Relaxed structures from a DFT study of interstitial Al in Si2ON2 (Cmc21)

They can include metastable forms and reference structures, such as a clean host or a free molecule. Learned potentials proposed many of the starting structures, and made any amorphous part.

A periodic cell (AlN32O16Si32, charge -2, net moment 1 μB), relaxed in HSE06:
81
Lattice="8.8846 -5.5009 0 -8.8846 -5.5009 0 0 -5.5009 -9.712" pbc="T T T"
Si 2.837 -12.954 -9.685
Si -1.615 -10.265 -9.686
Si -7.411 -10.184 -9.709
Si 7.234 -10.214 -9.694
Si -2.887 -7.496 -9.675
Si 2.985 -7.416 -9.561
O -0.098 -15.281 -9.499
O 4.426 -12.659 -9.452
O -0.048 -9.931 -9.491
N 2.501 -9.002 -9.074
N 1.915 -11.715 -8.952
N 1.722 -6.208 -9.007
N 2.444 -14.464 -8.939
N -1.988 -11.772 -8.937
N 6.937 -11.75 -8.93
N -2.539 -9.015 -8.923
N 6.27 -8.994 -8.942
Si -4.774 -12.162 -7.588
Si -1.629 -11.911 -7.261
Si 1.517 -11.814 -7.267
Si -6.077 -9.074 -7.258
Al 2.953 -9.123 -7.332
Si -1.546 -6.397 -7.255
Si 1.539 -6.299 -7.295
Si 5.99 -9.164 -7.235
Si -2.911 -9.133 -7.244
O -0.05 -12.188 -7.087
O 0.009 -6.748 -6.975
O -4.492 -9.18 -6.929
O 4.529 -9.628 -6.81
N 2.408 -13.073 -6.501
N -2.005 -10.397 -6.498
N -7.052 -10.275 -6.507
N 1.834 -10.346 -6.494
N -2.452 -7.64 -6.499
N 2.565 -7.46 -6.502
N -1.862 -4.882 -6.521
N 6.528 -7.724 -6.427
Si 1.519 -10.212 -4.852
Si -1.62 -10.251 -4.83
Si -2.896 -7.487 -4.849
Si 6.03 -7.534 -4.812
Si -6.053 -7.423 -4.843
Si 2.865 -7.446 -4.824
Si -1.563 -4.751 -4.837
Si 1.564 -4.675 -4.817
O 4.455 -7.236 -4.55
O -4.462 -7.125 -4.636
O -0.062 -9.916 -4.549
O -0.01 -4.426 -4.507
N -1.993 -11.754 -4.062
N 1.931 -11.692 -4.052
N -2.555 -9.009 -4.098
N -6.414 -8.927 -4.071
N 2.412 -8.938 -4.085
N -1.958 -6.261 -4.086
N 1.997 -6.176 -4.081
N 6.396 -9.032 -4.049
Si -2.894 -9.147 -2.418
Si 2.818 -9.109 -2.421
Si -7.34 -6.363 -2.376
Si -1.548 -6.419 -2.423
Si 7.263 -6.408 -2.395
Si 1.603 -6.34 -2.426
Si -2.904 -3.682 -2.396
Si 2.82 -3.538 -2.371
O -0.048 -12.156 -2.182
O 4.394 -9.455 -2.204
O -4.476 -9.366 -2.182
O 0.035 -6.665 -2.226
N 1.874 -10.316 -1.663
N -2.302 -7.735 -1.66
N 2.501 -7.592 -1.656
N 1.927 -4.848 -1.688
N -2.063 -10.436 -1.637
N 6.378 -7.679 -1.632
N -6.488 -7.589 -1.608
N -2.003 -4.936 -1.642
O -4.382 -6.961 -0.473
Si -2.91 -7.479 -0.053
Si 1.551 -4.694 -0.017

A periodic cell (AlN32O16Si32, charge -3), relaxed in HSE06:
81
Lattice="8.8846 -5.5009 0 -8.8846 -5.5009 0 0 -5.5009 -9.712" pbc="T T T"
Si 2.848 -12.969 -9.69
Si -1.601 -10.265 -9.665
Si 7.233 -10.181 -9.683
Si -2.861 -7.477 -9.651
Si -3.069 -12.94 -9.619
Si 2.881 -7.358 -9.581
O -0.117 -15.161 -9.539
O -0.033 -9.926 -9.481
O 4.439 -12.665 -9.443
N 1.515 -6.235 -9.155
N 2.508 -8.997 -9.091
N 2.457 -14.491 -8.967
N 1.922 -11.726 -8.959
N -1.966 -11.763 -8.929
N -2.507 -8.997 -8.904
N 6.242 -9.01 -8.918
N -1.909 -6.232 -8.914
Si -4.78 -12.139 -7.698
Si 1.718 -6.314 -7.407
Si -1.641 -11.914 -7.25
Si 1.52 -11.834 -7.273
Si -6.047 -9.114 -7.283
Al 2.98 -9.134 -7.339
Si 5.992 -9.169 -7.213
Si -2.874 -9.117 -7.227
Si -1.438 -6.392 -7.241
O -0.053 -12.179 -7.085
O 0.119 -6.715 -6.997
O -4.458 -9.139 -6.934
O 4.54 -9.666 -6.785
N 2.413 -13.101 -6.528
N -2.009 -10.401 -6.472
N 1.849 -10.363 -6.512
N -7.027 -10.289 -6.522
N -2.373 -7.636 -6.48
N 2.59 -7.528 -6.474
N -1.836 -4.886 -6.502
N 6.555 -7.735 -6.394
Si 1.533 -10.226 -4.87
Si -6.05 -7.449 -4.87
Si -1.62 -10.24 -4.807
Si -2.874 -7.479 -4.842
Si 2.874 -7.472 -4.824
Si 6.033 -7.535 -4.797
Si -1.555 -4.757 -4.815
Si 1.568 -4.707 -4.847
O -4.455 -7.144 -4.67
O -0.05 -9.928 -4.555
O 4.46 -7.242 -4.522
O 0.001 -4.444 -4.491
N 1.932 -11.714 -4.076
N -6.406 -8.954 -4.096
N -2.539 -8.99 -4.06
N 2.43 -8.966 -4.086
N 1.986 -6.205 -4.083
N -2.012 -11.739 -4.046
N 6.41 -9.028 -4.025
N -1.974 -6.253 -4.043
Si -2.913 -9.116 -2.376
Si 2.823 -9.116 -2.427
Si -7.356 -6.368 -2.402
Si -1.591 -6.437 -2.366
Si 1.575 -6.36 -2.431
Si 7.246 -6.39 -2.383
Si -2.897 -3.675 -2.374
Si 2.8 -3.555 -2.392
O -0.065 -12.148 -2.218
O 4.4 -9.45 -2.189
O -4.498 -9.381 -2.183
O 0.006 -6.697 -2.207
N 1.852 -10.311 -1.704
N 2.501 -7.598 -1.661
N 1.907 -4.864 -1.7
N -2.077 -10.422 -1.621
N -2.399 -7.704 -1.577
N 6.378 -7.667 -1.615
N -6.523 -7.61 -1.644
N -1.994 -4.921 -1.619
O -4.479 -6.826 -0.493
Si -7.463 -4.675 -0.04
Si 1.56 -4.699 -0.021

A periodic cell (AlN32O16Si32, charge -5), relaxed in HSE06:
81
Lattice="8.8846 -5.5009 0 -8.8846 -5.5009 0 0 -5.5009 -9.712" pbc="T T T"
Si 2.84 -13.013 -9.698
Si 1.653 -10.171 -9.691
Si 7.243 -10.17 -9.691
Si -2.83 -7.51 -9.699
O -0.047 -15.466 -9.525
O 4.447 -12.775 -9.527
O 0.059 -9.958 -9.531
N 2.306 -14.418 -8.975
N -6.963 -11.775 -9.031
N -1.908 -11.771 -9.033
N 2.042 -11.686 -8.957
N 6.848 -11.683 -8.957
N -2.294 -8.914 -8.974
N -2.535 -14.439 -8.943
N 2.551 -8.943 -8.946
Al -4.433 -11.089 -8.182
Si -1.566 -11.85 -7.342
Si 1.625 -11.925 -7.301
Si 2.878 -9.081 -7.295
Si 6.017 -9.079 -7.293
Si -1.616 -6.421 -7.301
Si 1.576 -6.351 -7.342
Si -5.825 -9.386 -7.242
Si -3.053 -9.383 -7.242
O 0.038 -12.209 -7.142
O -0.03 -6.706 -7.142
O 4.448 -9.387 -6.93
N -6.351 -7.668 -6.575
N -2.525 -7.667 -6.577
N -2.354 -13.143 -6.473
N -1.738 -10.351 -6.485
N 1.987 -10.385 -6.531
N 6.908 -10.383 -6.529
N 2.364 -7.644 -6.474
N 1.746 -4.852 -6.484
O -4.44 -9.226 -6.13
Si 1.638 -10.256 -4.857
Si -5.968 -7.544 -4.922
Si -2.909 -7.544 -4.923
Si 2.852 -7.459 -4.86
Si 6.042 -7.457 -4.86
Si -1.628 -4.754 -4.856
Si -1.486 -10.219 -4.839
Si 1.495 -4.72 -4.838
O 4.447 -7.134 -4.676
O 0.084 -9.937 -4.49
O -4.438 -7.128 -4.516
O -0.073 -4.438 -4.488
N 2 -11.763 -4.125
N -1.933 -11.722 -4.075
N -6.486 -8.97 -4.081
N -2.389 -8.969 -4.081
N 2.536 -8.981 -4.103
N 6.36 -8.979 -4.102
N -1.994 -6.261 -4.125
N 1.943 -6.223 -4.074
O -4.437 -9.522 -2.352
Si -2.868 -9.094 -2.437
Si 2.862 -9.111 -2.42
Si -7.247 -6.399 -2.434
Si -1.628 -6.396 -2.436
Si 1.561 -6.352 -2.408
Si 7.334 -6.351 -2.409
Si -2.852 -3.608 -2.42
Si 2.879 -3.594 -2.438
O 0.031 -12.183 -2.217
O 4.447 -9.345 -2.219
O -0.022 -6.68 -2.218
N -1.968 -10.352 -1.667
N 1.929 -10.355 -1.712
N -6.304 -7.6 -1.683
N -2.568 -7.599 -1.684
N 2.48 -7.599 -1.685
N 6.413 -7.596 -1.686
N -1.919 -4.852 -1.712
N 1.98 -4.853 -1.667
O -4.446 -5.889 -0.315
Si -5.562 -7.37 -0.007
Si -3.302 -7.375 -0.005
Si -7.331 -4.737 -0.009
Si -1.541 -4.733 -0.011

A periodic cell (AlN32O16Si32, charge -4, net moment 1 μB), relaxed in HSE06:
81
Lattice="8.8846 -5.5009 0 -8.8846 -5.5009 0 0 -5.5009 -9.712" pbc="T T T"
Si 2.849 -12.993 -9.698
Si -7.294 -10.241 -9.7
Si -1.578 -10.236 -9.701
Si 1.622 -10.173 -9.693
Si 7.276 -10.17 -9.692
Si -2.836 -7.49 -9.7
O -0.009 -15.472 -9.495
O 4.449 -12.732 -9.516
O 0.022 -9.972 -9.501
N -6.871 -11.752 -8.981
N -2.008 -11.746 -8.982
N 2.015 -11.692 -8.958
N 6.88 -11.688 -8.96
N -2.511 -14.442 -8.945
N 2.383 -14.428 -8.948
N -2.364 -8.921 -8.948
N 2.525 -8.947 -8.947
Al -4.435 -11.129 -8.279
Si -1.572 -11.877 -7.326
Si 1.613 -11.908 -7.3
Si 2.881 -9.093 -7.3
Si 6.015 -9.091 -7.299
Si -1.604 -6.405 -7.301
Si 1.581 -6.38 -7.324
Si -5.812 -9.298 -7.244
Si -3.066 -9.295 -7.247
O 0.023 -12.191 -7.134
O -0.015 -6.692 -7.13
O 4.448 -9.411 -6.953
N 2.512 -13.156 -6.565
N -2.507 -7.652 -6.568
N -2.371 -13.155 -6.471
N -1.861 -10.383 -6.501
N 1.984 -10.385 -6.531
N 6.913 -10.382 -6.531
N 2.382 -7.657 -6.471
N 1.869 -4.885 -6.5
O -4.44 -9.171 -6.19
Si 1.613 -10.25 -4.862
Si -1.535 -10.222 -4.853
Si -5.976 -7.515 -4.907
Si -2.901 -7.514 -4.909
Si 2.853 -7.473 -4.85
Si 6.042 -7.471 -4.851
Si -1.603 -4.748 -4.862
Si 1.544 -4.725 -4.852
O 4.448 -7.162 -4.663
O 0.044 -9.934 -4.57
O -0.034 -4.435 -4.567
O -4.438 -7.099 -4.535
N 1.98 -11.753 -4.117
N -1.943 -11.723 -4.074
N -6.455 -8.969 -4.09
N -2.421 -8.967 -4.09
N 2.505 -8.985 -4.091
N 6.391 -8.982 -4.091
N -1.973 -6.251 -4.119
N 1.953 -6.225 -4.072
Si -2.87 -9.105 -2.435
Si 2.859 -9.116 -2.416
Si -7.251 -6.397 -2.425
Si -1.624 -6.394 -2.427
Si 1.557 -6.356 -2.407
Si 7.338 -6.353 -2.409
Si -2.849 -3.613 -2.416
Si 2.88 -3.605 -2.436
O -4.437 -9.536 -2.337
O 0.031 -12.182 -2.206
O 4.448 -9.334 -2.228
O -0.022 -6.681 -2.208
N -1.946 -10.35 -1.666
N 1.94 -10.36 -1.689
N -6.32 -7.613 -1.685
N -2.554 -7.61 -1.686
N 2.47 -7.607 -1.671
N 6.424 -7.603 -1.674
N -1.929 -4.857 -1.689
N 1.96 -4.853 -1.666
O -4.442 -5.924 -0.373
Si -5.562 -7.419 -0.027
Si -3.311 -7.422 -0.026

A periodic cell (AlN32O16Si32, charge +3), relaxed in DD-RSH-CAM:
81
Lattice="8.8846 -5.5009 0 -8.8846 -5.5009 0 0 -5.5009 -9.712" pbc="T T T"
Si -7.289 -10.115 -9.709
Si 7.291 -10.117 -9.71
Si -2.8 -7.401 -9.689
Si 2.801 -7.4 -9.689
O 0.001 -14.856 -9.553
O 0 -9.982 -9.472
Al 0.001 -12.766 -9.435
O -4.5 -12.584 -9.436
O 4.501 -12.582 -9.438
N -1.791 -11.825 -9.043
N 1.793 -11.825 -9.042
N -2.525 -14.425 -8.909
N 2.527 -14.423 -8.908
N -7.028 -11.638 -8.941
N 7.03 -11.64 -8.94
N -2.451 -8.932 -8.926
N 2.451 -8.93 -8.925
O 0 -12.344 -7.414
Si -1.613 -11.883 -7.257
Si 1.612 -11.881 -7.257
Si -2.824 -9.073 -7.252
Si 2.824 -9.072 -7.252
Si -5.96 -9.104 -7.228
Si 5.961 -9.104 -7.229
Si -1.557 -6.305 -7.238
Si 1.558 -6.304 -7.239
O -4.39 -9.37 -7.044
O 4.39 -9.371 -7.045
O 0 -6.55 -6.99
N -2.51 -13.091 -6.495
N 2.509 -13.09 -6.496
N -1.912 -10.372 -6.542
N 1.911 -10.371 -6.541
N -6.879 -10.333 -6.471
N 6.878 -10.333 -6.472
N -2.43 -7.586 -6.498
N 2.431 -7.584 -6.498
Si -1.571 -10.218 -4.839
Si 1.572 -10.217 -4.838
Si -5.965 -7.439 -4.815
Si -2.822 -7.444 -4.827
Si 2.824 -7.443 -4.827
Si 5.967 -7.439 -4.814
Si -1.565 -4.679 -4.812
Si 1.565 -4.677 -4.811
O 0 -9.97 -4.638
O -4.393 -7.154 -4.616
O 4.395 -7.152 -4.615
O 0 -4.365 -4.621
N -1.998 -11.695 -4.071
N 2.001 -11.695 -4.072
N -2.455 -8.956 -4.087
N 2.455 -8.954 -4.087
N -6.389 -8.939 -4.069
N 6.389 -8.941 -4.07
N -1.875 -6.214 -4.031
N 1.877 -6.213 -4.032
Si -2.878 -9.112 -2.437
Si 2.878 -9.112 -2.437
Si -7.315 -6.337 -2.416
Si -1.596 -6.348 -2.356
Si 1.595 -6.346 -2.356
Si 7.317 -6.338 -2.415
Si -2.879 -3.571 -2.412
Si 2.879 -3.57 -2.411
O 0.001 -12.096 -2.204
O -4.442 -9.361 -2.175
O 4.442 -9.36 -2.175
O 0 -6.699 -1.737
N -1.955 -10.33 -1.646
N 1.955 -10.329 -1.645
N -6.431 -7.587 -1.635
N -2.489 -7.618 -1.632
N 2.488 -7.617 -1.633
N 6.433 -7.59 -1.634
N -1.975 -4.836 -1.645
N 1.974 -4.835 -1.645
Si -2.984 -7.48 -0.009
Si 2.984 -7.479 -0.01
Si -1.575 -4.646 -0.01
Si 1.576 -4.645 -0.009

A periodic cell (AlN32O16Si32, charge +2, net moment 1 μB), relaxed in DD-RSH-CAM:
81
Lattice="8.8846 -5.5009 0 -8.8846 -5.5009 0 0 -5.5009 -9.712" pbc="T T T"
Si -7.285 -10.22 -9.707
Si 7.258 -10.221 -9.708
O -4.424 -12.696 -9.503
O 4.397 -12.698 -9.502
O -0.013 -9.881 -9.538
O -0.014 -15.484 -9.195
N -2.432 -14.418 -8.95
N -6.875 -11.703 -8.959
N -1.972 -11.667 -8.956
N 1.946 -11.668 -8.957
N 6.848 -11.702 -8.958
N 2.405 -14.417 -8.948
N -2.495 -8.936 -8.95
N 2.47 -8.935 -8.948
Al -0.013 -14.931 -7.268
Si -1.591 -11.789 -7.291
Si 1.563 -11.789 -7.292
Si -2.908 -9.094 -7.294
Si 2.88 -9.095 -7.292
Si -6.021 -9.026 -7.311
Si 5.994 -9.026 -7.312
Si -1.612 -6.406 -7.324
Si 1.583 -6.405 -7.326
O -4.49 -9.387 -7.068
O 4.463 -9.387 -7.067
O -0.014 -6.599 -7.149
O -0.014 -12.005 -7.049
N -7.12 -10.266 -6.615
N 7.092 -10.266 -6.617
N -2.464 -13.071 -6.523
N 2.436 -13.071 -6.524
N -2.023 -10.324 -6.512
N 1.996 -10.325 -6.511
N -2.515 -7.585 -6.523
N 2.487 -7.584 -6.525
Si -1.586 -10.19 -4.857
Si 1.559 -10.188 -4.856
Si -6.029 -7.422 -4.857
Si 6.002 -7.421 -4.856
Si -2.887 -7.449 -4.848
Si 2.86 -7.45 -4.85
Si -1.599 -4.679 -4.834
Si 1.573 -4.679 -4.833
O -0.013 -9.922 -4.673
O -4.455 -7.165 -4.658
O 4.428 -7.166 -4.658
O -0.013 -4.366 -4.731
N -1.989 -11.681 -4.085
N 1.963 -11.682 -4.087
N -6.408 -8.938 -4.111
N -2.459 -8.927 -4.09
N 2.433 -8.926 -4.088
N 6.382 -8.939 -4.112
N -1.991 -6.172 -4.12
N 1.965 -6.173 -4.121
Si -2.85 -9.074 -2.43
Si 2.822 -9.075 -2.428
Si -7.331 -6.347 -2.431
Si -1.59 -6.313 -2.44
Si 1.562 -6.312 -2.441
Si 7.303 -6.347 -2.429
Si -2.918 -3.584 -2.438
Si 2.891 -3.584 -2.436
O -0.014 -6.557 -2.265
O -0.014 -12.138 -2.203
O -4.421 -9.359 -2.222
O 4.394 -9.36 -2.222
N -1.926 -10.325 -1.657
N 1.898 -10.327 -1.656
N -6.405 -7.586 -1.681
N -2.452 -7.58 -1.672
N 2.424 -7.579 -1.674
N 6.376 -7.587 -1.68
N -2.01 -4.827 -1.679
N 1.983 -4.828 -1.678
Si -2.85 -7.414 -0.019
Si 2.822 -7.415 -0.02
Si -1.584 -4.672 -0.02
Si 1.558 -4.671 -0.019
Si -2.922 -1.963 -0.025
Si 2.895 -1.964 -0.026

A periodic cell (AlN32O16Si32, charge +1), relaxed in DD-RSH-CAM:
81
Lattice="8.8846 -5.5009 0 -8.8846 -5.5009 0 0 -5.5009 -9.712" pbc="T T T"
O -0.014 -15.482 -9.474
O -4.436 -12.711 -9.503
O 4.41 -12.716 -9.501
O -0.013 -9.915 -9.525
N -6.887 -11.701 -8.952
N 6.861 -11.704 -8.951
N -2.437 -14.449 -8.944
N 2.406 -14.447 -8.942
N -1.973 -11.69 -8.943
N 1.95 -11.689 -8.944
N -2.474 -8.945 -8.947
N 2.448 -8.942 -8.948
Al -0.012 -14.386 -7.574
Si -1.608 -11.781 -7.271
Si 1.581 -11.779 -7.273
Si -6.013 -9.07 -7.286
Si -2.881 -9.071 -7.289
Si 2.854 -9.069 -7.288
Si 5.985 -9.071 -7.287
Si -1.606 -6.349 -7.293
Si 1.578 -6.347 -7.295
O -4.457 -9.322 -7.098
O 4.429 -9.321 -7.094
O -0.014 -6.546 -7.125
O -0.013 -11.878 -7.005
N -2.454 -13.087 -6.523
N 2.428 -13.084 -6.523
N -6.913 -10.338 -6.531
N -2.052 -10.327 -6.498
N 2.023 -10.325 -6.498
N 6.883 -10.34 -6.53
N -2.47 -7.591 -6.513
N 2.442 -7.588 -6.514
Si -1.59 -10.19 -4.854
Si 1.564 -10.187 -4.854
Si -6.038 -7.441 -4.856
Si -2.883 -7.448 -4.852
Si 2.856 -7.447 -4.853
Si 6.011 -7.442 -4.855
Si -1.6 -4.703 -4.848
Si 1.573 -4.701 -4.848
O -0.013 -9.918 -4.676
O -4.46 -7.187 -4.669
O 4.434 -7.186 -4.669
O -0.014 -4.441 -4.697
N -1.985 -11.69 -4.094
N 1.96 -11.688 -4.095
N -6.44 -8.937 -4.095
N -2.469 -8.933 -4.086
N 2.442 -8.931 -4.085
N 6.412 -8.94 -4.096
N -2.002 -6.188 -4.09
N 1.977 -6.186 -4.09
Si -2.878 -9.08 -2.434
Si 2.851 -9.079 -2.433
Si 7.296 -6.351 -2.437
Si -7.323 -6.35 -2.438
Si -1.589 -6.335 -2.429
Si 1.563 -6.332 -2.43
Si -2.887 -3.59 -2.434
Si 2.859 -3.588 -2.434
O -0.014 -12.103 -2.215
O -4.451 -9.347 -2.227
O 4.423 -9.349 -2.227
O -0.013 -6.589 -2.235
N -1.995 -10.352 -1.677
N 1.966 -10.351 -1.678
N -6.428 -7.596 -1.668
N -2.459 -7.599 -1.657
N 2.433 -7.596 -1.658
N 6.401 -7.599 -1.668
N -2.004 -4.846 -1.665
N 1.976 -4.845 -1.665
Si -2.86 -7.443 -0.003
Si 2.833 -7.443 -0.003
Si -7.285 -4.739 -0.031
Si -1.584 -4.692 -0.011
Si 1.558 -4.69 -0.01
Si 7.256 -4.741 -0.031
Si -2.899 -1.966 -0.011
Si 2.873 -1.964 -0.011

A periodic cell (AlN32O16Si32, net moment 1 μB), relaxed in DD-RSH-CAM:
81
Lattice="8.8846 -5.5009 0 -8.8846 -5.5009 0 0 -5.5009 -9.712" pbc="T T T"
Si 2.801 -12.958 -9.706
Si -2.879 -12.831 -9.693
Si -7.416 -10.157 -9.7
Si -1.567 -10.135 -9.702
Si -2.908 -7.43 -9.697
O -0.104 -15.285 -9.53
O 4.389 -12.797 -9.485
Si 4.299 -9.884 -9.527
O 0.008 -9.801 -9.502
O -4.378 -12.46 -9.381
N 1.911 -11.686 -8.955
N -2.603 -14.41 -8.925
N 2.366 -14.416 -8.931
N -1.882 -11.65 -8.941
N -7.105 -11.619 -8.914
N 6.85 -11.647 -8.937
N 2.615 -9.031 -8.932
N -2.459 -8.901 -8.924
Si -1.573 -11.763 -7.259
Si 1.559 -11.802 -7.274
Si -6.075 -9.063 -7.284
Si -2.924 -9.042 -7.279
Si -1.661 -6.285 -7.262
Si 1.464 -6.266 -7.276
Si 2.811 -9.022 -7.211
Si 5.987 -8.996 -7.213
O -4.495 -9.344 -7.106
O -0.01 -12.036 -7.018
O 4.403 -9.201 -6.983
O -0.102 -6.545 -6.995
N 2.444 -13.054 -6.528
N -2.46 -13.017 -6.492
N -6.976 -10.297 -6.503
N -2.017 -10.28 -6.507
N 1.959 -10.308 -6.508
N 6.828 -10.287 -6.499
N -2.558 -7.537 -6.515
N 2.351 -7.538 -6.508
Si -6.083 -7.412 -4.856
Si 2.804 -7.396 -4.852
Si 1.497 -4.659 -4.857
Si 1.541 -10.158 -4.85
Si -1.604 -10.134 -4.849
Si -2.926 -7.395 -4.845
Si 5.969 -7.374 -4.837
Si -1.651 -4.645 -4.836
O -0.029 -9.896 -4.664
O 4.386 -7.127 -4.686
O -4.503 -7.181 -4.635
O -0.079 -4.42 -4.642
N -2.046 -11.615 -4.072
N 1.93 -11.641 -4.102
N -6.551 -8.888 -4.124
N -2.42 -8.85 -4.088
N 2.421 -8.895 -4.085
N 6.372 -8.872 -4.074
N -2.07 -6.123 -4.067
N 1.929 -6.143 -4.08
O -4.49 -9.313 -2.556
Si -2.918 -9.02 -2.458
Si 2.811 -3.517 -2.489
Si 2.813 -9.061 -2.418
Si -7.358 -6.306 -2.438
Si -1.624 -6.284 -2.418
Si 1.544 -6.296 -2.421
Si 7.244 -6.277 -2.415
Si -2.917 -3.537 -2.412
O -0.066 -12.02 -2.225
O 4.394 -9.317 -2.221
O -0.041 -6.525 -2.217
N -6.463 -7.558 -1.751
N 1.917 -10.308 -1.652
N 2.409 -7.564 -1.658
N -2.085 -10.291 -1.644
N -2.502 -7.549 -1.642
N 6.372 -7.545 -1.648
N -2.011 -4.787 -1.643
N 1.997 -4.81 -1.647
Si 1.543 -4.684 -0.003
Si 7.244 -4.657 0.001
Al 2.87 -1.805 -0.019

A periodic cell (AlN32O16Si32, charge -1), relaxed in DD-RSH-CAM:
81
Lattice="8.8846 -5.5009 0 -8.8846 -5.5009 0 0 -5.5009 -9.712" pbc="T T T"
Si 2.822 -12.941 -9.699
Si -2.926 -12.846 -9.691
Si -7.415 -10.157 -9.704
Si -1.541 -10.157 -9.679
Si 7.24 -10.181 -9.679
Si -2.895 -7.441 -9.664
O -0.106 -15.297 -9.53
O 0.036 -9.823 -9.491
O 4.405 -12.881 -9.427
O -4.373 -12.335 -9.302
N 1.918 -11.68 -8.958
N 2.631 -8.999 -8.958
N -2.608 -14.425 -8.905
N 2.35 -14.404 -8.938
N -1.874 -11.675 -8.931
N 6.894 -11.683 -8.903
N -7.098 -11.624 -8.935
N -2.428 -8.916 -8.897
Si 1.555 -11.782 -7.286
Si -2.92 -9.059 -7.259
Si -6.08 -9.05 -7.296
Si 2.838 -9.02 -7.254
Si 1.481 -6.271 -7.295
Si -1.58 -11.771 -7.247
Si 5.977 -9.021 -7.201
Si -1.646 -6.315 -7.229
O -4.502 -9.333 -7.11
O -0.011 -12.02 -7.006
O -0.08 -6.554 -6.972
O 4.407 -9.223 -6.939
N -2.443 -13.043 -6.477
N 2.439 -13.038 -6.545
N -6.981 -10.289 -6.519
N -2.046 -10.303 -6.467
N 1.951 -10.284 -6.526
N 6.818 -10.314 -6.485
N -2.541 -7.565 -6.476
N 2.379 -7.533 -6.525
Si 1.527 -10.131 -4.867
Si -6.11 -7.396 -4.869
Si 2.816 -7.386 -4.867
Si 1.476 -4.655 -4.877
Si -1.635 -10.116 -4.799
Si -2.938 -7.433 -4.8
Si 5.983 -7.382 -4.826
Si -1.676 -4.666 -4.824
O -0.045 -9.878 -4.672
O 4.398 -7.134 -4.685
O -0.101 -4.47 -4.654
O -4.526 -7.194 -4.646
N 1.92 -11.611 -4.116
N 2.414 -8.876 -4.089
N 6.379 -8.876 -4.054
N -6.662 -8.839 -4.144
N 1.946 -6.127 -4.093
N -2.042 -11.625 -4.048
N -2.435 -8.852 -4.001
N -2.101 -6.128 -4.048
O -4.571 -9.423 -2.856
Si 2.788 -3.513 -2.535
Si 2.82 -9.045 -2.423
Si -7.353 -6.289 -2.448
Si -1.621 -6.291 -2.409
Si 1.554 -6.281 -2.43
Si 7.237 -6.273 -2.389
Si -2.904 -3.543 -2.39
Si -3.084 -9.026 -2.332
O -0.062 -12.004 -2.212
O 4.4 -9.322 -2.225
O -0.031 -6.537 -2.243
N -6.423 -7.533 -1.786
N 1.914 -10.288 -1.66
N 2.44 -7.54 -1.661
N 1.982 -4.789 -1.665
N -2.119 -10.307 -1.603
N 6.376 -7.551 -1.621
N -2.531 -7.517 -1.638
N -1.986 -4.784 -1.627
Si 4.489 -4.277 -0.125
Al -5.962 -7.311 -0.037
Si 1.593 -4.664 0

A periodic cell (AlN32O16Si32, charge -2, net moment 1 μB), relaxed in DD-RSH-CAM:
81
Lattice="8.8846 -5.5009 0 -8.8846 -5.5009 0 0 -5.5009 -9.712" pbc="T T T"
Si 2.832 -12.963 -9.684
Si -1.615 -10.271 -9.688
Si -7.413 -10.19 -9.706
Si 7.229 -10.224 -9.694
Si -2.885 -7.504 -9.68
O -0.102 -15.336 -9.532
O 4.424 -12.726 -9.494
O -0.046 -9.995 -9.532
Si 2.978 -7.431 -9.539
N 2.455 -8.998 -9.051
N 1.732 -6.199 -8.996
N 2.409 -14.455 -8.928
N -2.011 -11.764 -8.931
N 1.948 -11.711 -8.935
N 6.9 -11.744 -8.918
N -2.505 -9.007 -8.915
N 6.314 -8.985 -8.93
Si -4.807 -12.174 -7.547
Si -1.623 -11.899 -7.262
Si 1.528 -11.809 -7.259
Si -6.081 -9.067 -7.257
Al 2.946 -9.114 -7.323
Si -1.562 -6.389 -7.252
Si 1.526 -6.288 -7.29
Si -2.912 -9.125 -7.247
Si 6.011 -9.149 -7.229
O -0.045 -12.123 -7.118
O -4.493 -9.155 -6.998
O -0.005 -6.696 -7
O 4.539 -9.567 -6.842
N 2.387 -13.081 -6.485
N -2.031 -10.398 -6.492
N 1.873 -10.359 -6.473
N -7.028 -10.277 -6.495
N -2.444 -7.642 -6.492
N 2.527 -7.459 -6.487
N -1.89 -4.889 -6.506
N 6.566 -7.72 -6.418
Si -1.619 -10.257 -4.833
Si 1.525 -10.222 -4.843
Si -2.897 -7.495 -4.847
Si 2.864 -7.452 -4.818
Si 6.032 -7.539 -4.814
Si -6.057 -7.433 -4.834
Si -1.566 -4.758 -4.832
Si 1.567 -4.686 -4.812
O -4.465 -7.188 -4.661
O -0.059 -9.976 -4.582
O 4.454 -7.297 -4.58
O -0.009 -4.489 -4.538
N -2.022 -11.747 -4.054
N -2.519 -9.002 -4.091
N -6.447 -8.923 -4.058
N 2.387 -8.932 -4.071
N -1.99 -6.254 -4.079
N 2.028 -6.172 -4.064
N 1.959 -11.687 -4.038
N 6.426 -9.023 -4.041
Si -2.889 -9.134 -2.421
Si 2.815 -9.101 -2.416
Si -7.332 -6.357 -2.37
Si -1.552 -6.403 -2.427
Si 7.266 -6.393 -2.396
Si 1.604 -6.327 -2.42
Si -2.901 -3.667 -2.397
Si 2.824 -3.528 -2.367
O 0.029 -6.593 -2.26
O -0.045 -12.093 -2.211
O 4.397 -9.389 -2.229
O -4.47 -9.315 -2.227
N -2.282 -7.728 -1.66
N 1.969 -4.852 -1.672
N -2.086 -10.432 -1.631
N 1.906 -10.323 -1.647
N 6.41 -7.677 -1.628
N -6.5 -7.589 -1.596
N 2.46 -7.599 -1.645
N -2.035 -4.936 -1.636
O -4.38 -7.078 -0.436
Si -2.886 -7.491 -0.057
Si 1.554 -4.707 -0.014
